Monoclinic CoAgP4 from first principles

CoAgP4 was derived from CoAgAs4 (P21/c; itself made from PdAs2 by substitution) by replacing As by P.

Method
PBE: plane-wave DFT (VASP), gave the structure
SevenNet-l3i5: machine-learned potential, relaxed for itself

Computing times, on virtual CPUs of a shared server
Method | k-points | One run
PBE (VASP) | 5×5×5 | 2.8 min on 1 CPU
SCAN (VASP) | 5×5×5 | 7.2 min on 2 CPUs
HSE03 (VASP) | 3×3×3 | 29 min on 8 CPUs
SevenNet-l3i5 | n/a | under 1 s on 1 CPU
One run is the wall time to compute the 12-atom cell from scratch, at fixed geometry with those k-points, plus any analysis of its bands, orbitals and charges, which differs between methods.

The properties listed below are for a state with no moment on Co. The formation energy's elemental references include orthorhombic P.

Properties
Formation energy (eV/atom): PBE gives −0.108, SevenNet-l3i5 gives −0.152
Volume per atom (Å³): PBE gives 15.23, SevenNet-l3i5 gives 15.66
Bulk modulus (GPa): SevenNet-l3i5 gives 128

It has no band gap in PBE.

Stability
At 0 K, SevenNet-l3i5 finds no imaginary vibration at the zone centre.

Structure
Monoclinic, P21/c (No. 14), with a = 5.705 Å, b = 5.659 Å, c = 5.661 Å, β = 90.0°
Co 2d (1/2, 0, 1/2)
P 4e (0.584, 0.376, 0.375), 4e (0.135, 0.402, 0.095)
Ag 2a (0, 0, 0)

Co has 6 P at 2.22 to 2.29 Å; Ag has 6 P at 2.46 to 2.57 Å.